Orthorhombic SbGa2PAs2 from first principles

SbGa2PAs2 was built from InGa2PAs2 (Imm2; itself made from GaAs by substitution) by replacing In by Sb.

VASP relaxed the cell in PBE, with PBE PAW potentials (P, Ga_d, As, Sb), a 450 eV cutoff, Gaussian smearing of 0.02 eV. A copy was also relaxed with the machine-learned potential PET-OMat-S.

Computing times, on virtual CPUs of a shared server
Method | k-points | One run
PBE (VASP) | 6×6×6 | not given
MS2 (GPAW) | 6×6×6 | 9.6 min on 2 CPUs
PET-OMat-S | n/a | under 1 s on 1 CPU
One run is the wall time to compute the 6-atom cell from scratch, at fixed geometry with those k-points, plus any analysis of its bands, orbitals and charges, which differs between methods.

A machine-learned potential finds that this structure, once disturbed, distorts and gains at least 49 meV per atom. The formation energy's elemental references include orthorhombic P.

Method | Formation energy (eV/atom) | Volume per atom (Å³) | Highest TO phonon at Γ (cm⁻¹)
PBE | −0.033 | 26.38 | 293
PET-OMat-S | −0.031 | 26.31 | 295

It has no band gap in PBE.

At 0 K, PET-OMat-S finds it unstable against strain.

The crystal is orthorhombic, Imm2 (No. 44), with a = 4.096 Å, b = 12.757 Å, c = 6.058 Å. Its sites are P 2b (1/2, 0, 0.305); Ga 4d (0, 0.3313, 0.990); As 4d (0, 0.1820, 0.724); Sb 2a (0, 0, 0.016). Ga has 3 As at 2.50 and 1 P at 2.43 Å; Sb has 2 As at 2.92 and 2 P at 2.69 Å.